Relaxed structures: RuGa2

In RuGa2, one Ru atom in 16 was replaced by Co or Re. All runs used one cell of 48 atoms, in which the atoms and the lattice relaxed.

RuGa2 (Fddd), relaxed in r2SCAN+rVV10:
{"group": "Fddd", "origin": 2, "cell": {"a": 4.71, "b": 8.15, "c": 8.665}, "sites": [["Ga", "16f", 0.125, 0.2942, 0.125], ["Ru", "8b", 0.125, 0.125, 0.625]]}

RuGa2 (Fddd), relaxed in revPBE0:
{"group": "Fddd", "origin": 2, "cell": {"a": 4.741, "b": 8.194, "c": 8.701}, "sites": [["Ga", "16f", 0.125, 0.2952, 0.125], ["Ru", "8b", 0.125, 0.125, 0.625]]}

Co substituting for Ru in RuGa2 (Fddd), 1 in 16, spin-polarized, relaxed in r2SCAN:
{"group": "F222", "cell": {"a": 9.442, "b": 16.358, "c": 17.348}, "sites": [["Co", "4b", 0, 0, 0.5], ["Ga", "8f", 0, 0.1638, 0.5], ["Ga", "8f", 0, 0.1658, 0], ["Ga", "8i", 0.25, 0.1654, 0.75], ["Ga", "8i", 0.25, 0.1654, 0.25], ["Ga", "16k", 0.001, 0.0847, 0.7496], ["Ga", "16k", 0.1239, 0.0391, 0.6233], ["Ga", "16k", 0.1245, 0.2097, 0.1253], ["Ga", "16k", 0.1248, 0.0402, 0.1253], ["Ga", "16k", 0.1253, 0.2091, 0.6247], ["Ga", "16k", 0.2498, 0.0847, 0.0006], ["Ru", "4a", 0, 0, 0], ["Ru", "8h", 0.25, 0.25, 0.0005], ["Ru", "8i", 0.25, 0.0001, 0.25], ["Ru", "8j", 0.0015, 0.25, 0.75], ["Ru", "16k", 0.1249, 0.1247, 0.8753], ["Ru", "16k", 0.1249, 0.1246, 0.3751]]}

Co substituting for Ru in RuGa2 (Fddd), 1 in 16, spin-polarized, relaxed in PBEsol:
{"group": "F222", "cell": {"a": 9.422, "b": 16.255, "c": 17.318}, "sites": [["Co", "4c", 0.25, 0.25, 0.25], ["Ga", "8f", 0, 0.0846, 0.5], ["Ga", "8f", 0, 0.0847, 0], ["Ga", "8i", 0.25, 0.0838, 0.75], ["Ga", "8i", 0.25, 0.0867, 0.25], ["Ga", "16k", 0.0006, 0.1654, 0.7506], ["Ga", "16k", 0.1248, 0.0409, 0.3747], ["Ga", "16k", 0.1254, 0.2097, 0.8754], ["Ga", "16k", 0.1256, 0.0402, 0.8752], ["Ga", "16k", 0.1264, 0.2109, 0.373], ["Ga", "16k", 0.2489, 0.1654, 0.4995], ["Ru", "4d", 0.25, 0.25, 0.75], ["Ru", "8e", 0.2486, 0, 0.5], ["Ru", "8f", 0, 0.25, 0], ["Ru", "8g", 0, 0, 0.2495], ["Ru", "16k", 0.1247, 0.1253, 0.6254], ["Ru", "16k", 0.1247, 0.1255, 0.1252]]}

Co substituting for Ru in RuGa2 (Fddd), 1 in 16, spin-polarized, relaxed in r2SCAN+rVV10:
{"group": "F222", "cell": {"a": 9.41, "b": 16.282, "c": 17.316}, "sites": [["Co", "4c", 0.25, 0.25, 0.25], ["Ga", "8f", 0, 0.0845, 0], ["Ga", "8f", 0, 0.0846, 0.5], ["Ga", "8i", 0.25, 0.084, 0.75], ["Ga", "8i", 0.25, 0.0862, 0.25], ["Ga", "16k", 0.0001, 0.1655, 0.7506], ["Ga", "16k", 0.1247, 0.041, 0.3747], ["Ga", "16k", 0.1252, 0.2096, 0.8753], ["Ga", "16k", 0.1255, 0.0404, 0.8753], ["Ga", "16k", 0.1262, 0.2109, 0.3732], ["Ga", "16k", 0.249, 0.1654, 0.4996], ["Ru", "4d", 0.25, 0.25, 0.75], ["Ru", "8e", 0.2485, 0, 0.5], ["Ru", "8f", 0, 0.2499, 0], ["Ru", "8g", 0, 0, 0.2495], ["Ru", "16k", 0.125, 0.1253, 0.6253], ["Ru", "16k", 0.125, 0.1254, 0.1251]]}

Co substituting for Ru in RuGa2 (Fddd), 1 in 16, spin-polarized, relaxed in revPBE0:
{"group": "F222", "cell": {"a": 9.47, "b": 16.391, "c": 17.405}, "sites": [["Co", "4c", 0.25, 0.25, 0.25], ["Ga", "8f", 0, 0.0848, 0], ["Ga", "8f", 0, 0.0849, 0.5], ["Ga", "8i", 0.25, 0.0849, 0.75], ["Ga", "8i", 0.25, 0.0853, 0.25], ["Ga", "16k", 0.0002, 0.1648, 0.7507], ["Ga", "16k", 0.1245, 0.0405, 0.3747], ["Ga", "16k", 0.1251, 0.2101, 0.8752], ["Ga", "16k", 0.1254, 0.2111, 0.374], ["Ga", "16k", 0.1254, 0.0399, 0.8754], ["Ga", "16k", 0.2493, 0.1648, 0.4998], ["Ru", "4d", 0.25, 0.25, 0.75], ["Ru", "8e", 0.2478, 0, 0.5], ["Ru", "8f", 0, 0.2497, 0], ["Ru", "8g", 0, 0, 0.2495], ["Ru", "16k", 0.1253, 0.125, 0.1249], ["Ru", "16k", 0.1258, 0.1253, 0.6253]]}

Co substituting for Ru in RuGa2 (Fddd), 1 in 16, spin-polarized, relaxed in HSE06:
{"group": "F222", "cell": {"a": 9.439, "b": 16.336, "c": 17.349}, "sites": [["Co", "4c", 0.25, 0.25, 0.25], ["Ga", "8f", 0, 0.0848, 0], ["Ga", "8f", 0, 0.0849, 0.5], ["Ga", "8i", 0.25, 0.0848, 0.75], ["Ga", "8i", 0.25, 0.0854, 0.25], ["Ga", "16k", 0.0003, 0.1648, 0.7507], ["Ga", "16k", 0.1245, 0.0405, 0.3747], ["Ga", "16k", 0.1251, 0.2101, 0.8752], ["Ga", "16k", 0.1255, 0.0399, 0.8754], ["Ga", "16k", 0.1255, 0.2111, 0.3739], ["Ga", "16k", 0.2493, 0.1649, 0.4998], ["Ru", "4d", 0.25, 0.25, 0.75], ["Ru", "8e", 0.2479, 0, 0.5], ["Ru", "8f", 0, 0.2497, 0], ["Ru", "8g", 0, 0, 0.2495], ["Ru", "16k", 0.1253, 0.125, 0.1249], ["Ru", "16k", 0.1257, 0.1253, 0.6253]]}

Re substituting for Ru in RuGa2 (Fddd), 1 in 16, relaxed in r2SCAN:
{"group": "F222", "cell": {"a": 9.442, "b": 16.385, "c": 17.414}, "sites": [["Ga", "8f", 0, 0.1649, 0], ["Ga", "8f", 0, 0.1653, 0.5], ["Ga", "8i", 0.25, 0.1652, 0.75], ["Ga", "8i", 0.25, 0.1654, 0.25], ["Ga", "16k", 0.0002, 0.0848, 0.2502], ["Ga", "16k", 0.1249, 0.2103, 0.625], ["Ga", "16k", 0.125, 0.0407, 0.1249], ["Ga", "16k", 0.1254, 0.2097, 0.125], ["Ga", "16k", 0.1263, 0.0405, 0.6253], ["Ga", "16k", 0.249, 0.0842, 0.5007], ["Re", "4b", 0, 0, 0.5], ["Ru", "4a", 0, 0, 0], ["Ru", "8h", 0.25, 0.25, 0.5002], ["Ru", "8i", 0.25, 0.0001, 0.75], ["Ru", "8j", 0.0005, 0.25, 0.75], ["Ru", "16k", 0.1227, 0.1252, 0.8746], ["Ru", "16k", 0.1252, 0.126, 0.3745]]}

Re substituting for Ru in RuGa2 (Fddd), 1 in 16, relaxed in PBEsol:
{"group": "F222", "cell": {"a": 9.424, "b": 16.286, "c": 17.384}, "sites": [["Ga", "8f", 0, 0.0846, 0], ["Ga", "8f", 0, 0.0848, 0.5], ["Ga", "8i", 0.25, 0.0845, 0.25], ["Ga", "8i", 0.25, 0.085, 0.75], ["Ga", "16k", 0.001, 0.1658, 0.2507], ["Ga", "16k", 0.1237, 0.2095, 0.3753], ["Ga", "16k", 0.1246, 0.0404, 0.875], ["Ga", "16k", 0.1249, 0.2094, 0.8748], ["Ga", "16k", 0.125, 0.0398, 0.3751], ["Ga", "16k", 0.2498, 0.1653, 0.0002], ["Re", "4c", 0.25, 0.25, 0.25], ["Ru", "4d", 0.25, 0.25, 0.75], ["Ru", "8e", 0.2497, 0, 0.5], ["Ru", "8f", 0, 0.2499, 0.5], ["Ru", "8g", 0, 0, 0.2502], ["Ru", "16k", 0.1249, 0.124, 0.1246], ["Ru", "16k", 0.1272, 0.1248, 0.6246]]}

Re substituting for Ru in RuGa2 (Fddd), 1 in 16, relaxed in r2SCAN+rVV10:
{"group": "F222", "cell": {"a": 9.412, "b": 16.309, "c": 17.38}, "sites": [["Ga", "8f", 0, 0.165, 0], ["Ga", "8f", 0, 0.1655, 0.5], ["Ga", "8i", 0.25, 0.1653, 0.75], ["Ga", "8i", 0.25, 0.1655, 0.25], ["Ga", "16k", 0.0002, 0.0847, 0.2502], ["Ga", "16k", 0.1249, 0.2102, 0.6251], ["Ga", "16k", 0.125, 0.0407, 0.1249], ["Ga", "16k", 0.1254, 0.2096, 0.125], ["Ga", "16k", 0.1263, 0.0406, 0.6253], ["Ga", "16k", 0.249, 0.0842, 0.5007], ["Re", "4b", 0, 0, 0.5], ["Ru", "4a", 0, 0, 0], ["Ru", "8h", 0.25, 0.25, 0.5002], ["Ru", "8i", 0.25, 0.0001, 0.75], ["Ru", "8j", 0.0004, 0.25, 0.75], ["Ru", "16k", 0.1228, 0.1252, 0.8746], ["Ru", "16k", 0.1251, 0.126, 0.3745]]}

Re substituting for Ru in RuGa2 (Fddd), 1 in 16, relaxed in HSE06:
{"group": "F222", "cell": {"a": 9.443, "b": 16.343, "c": 17.403}, "sites": [["Ga", "8f", 0, 0.085, 0], ["Ga", "8f", 0, 0.0853, 0.5], ["Ga", "8i", 0.25, 0.085, 0.25], ["Ga", "8i", 0.25, 0.0856, 0.75], ["Ga", "16k", 0.0012, 0.1654, 0.2508], ["Ga", "16k", 0.1236, 0.21, 0.3754], ["Ga", "16k", 0.1246, 0.0399, 0.8749], ["Ga", "16k", 0.1251, 0.2097, 0.8748], ["Ga", "16k", 0.1251, 0.0393, 0.3751], ["Ga", "16k", 0.2498, 0.1647, 0.0002], ["Re", "4c", 0.25, 0.25, 0.25], ["Ru", "4d", 0.25, 0.25, 0.75], ["Ru", "8e", 0.2495, 0, 0.5], ["Ru", "8f", 0, 0.25, 0.5], ["Ru", "8g", 0, 0, 0.2503], ["Ru", "16k", 0.1247, 0.1239, 0.1245], ["Ru", "16k", 0.1275, 0.1248, 0.6246]]}
